Computed properties of Be3CaO4 (I-42m)

This crystal was built from Be3ZnO4 (I-42m) by replacing Zn by Mg, then replacing Mg by Ca.

Method
The geometry is from r2SCAN (our DFT code, 500 eV cutoff) under symmetry constraints. Single-point runs followed with the hybrid HSE06 (our DFT code). Values from PBE (our DFT code) and the machine-learned potential PET-OMat-S follow a separate relaxation.

Computing times, on virtual CPUs of a shared Intel Xeon (Granite Rapids) server
Method | k-points | One run
r2SCAN (our DFT code) | 9×9×9 | 34 s on 1 CPU
r2SCAN (VASP) | 9×9×9 | not given
PBE (our DFT code) | 9×9×9 | 15 s on 1 CPU
r2SCAN+rVV10 (our DFT code) | 9×9×9 | 38 s on 1 CPU
HSE06 (our DFT code) | 5×5×5 | 2.5 min on 1 CPU
PET-OMat-S | n/a | under 1 s on 1 CPU
One run is the wall time to compute the 8-atom cell from scratch, at fixed geometry with those k-points, plus any analysis of its bands, orbitals and charges, which differs between methods.

Structure
{"space_group": "I-42m (No. 121)", "abc_angstrom": [4.417, 4.417, 7.118], "angles": [90, 90, 90], "sites": [["Be", "2a", 0, 0, 0], ["Be", "4d", 0, 0.5, 0.25], ["O", "8i", 0.2008, 0.2008, 0.1505], ["Ca", "2b", 0, 0, 0.5]]}

Ca has 4 O at 2.15 Å; Be has 4 O at 1.65 to 1.74 Å.

Properties
Property | Method and value
Band gap (eV) | r2SCAN gives 5.74, HSE06 gives 6.77, PBE gives 4.88
Formation energy (eV/atom) | r2SCAN gives −2.728, PBE gives −2.501
Volume per atom (Å³) | r2SCAN gives 8.68, PBE gives 8.93, PET-OMat-S gives 8.98
Bulk modulus (GPa) | PBE gives 146, PET-OMat-S gives 141
Harmonic-mean electron mass (m_e) | r2SCAN gives 0.504, PBE gives 0.479
Shear modulus (GPa) | PBE gives 57, PET-OMat-S gives 41
Debye temperature from elasticity (K) | PBE gives 693, PET-OMat-S gives 595
Highest TO phonon at Γ (cm⁻¹) | PBE gives 705, PET-OMat-S gives 707

In r2SCAN the gap is nearly direct; the valence edge is mainly O p; the conduction edge is mainly O s and Be s.

Stability
At 0 K, PBE finds no imaginary vibration at the zone centre.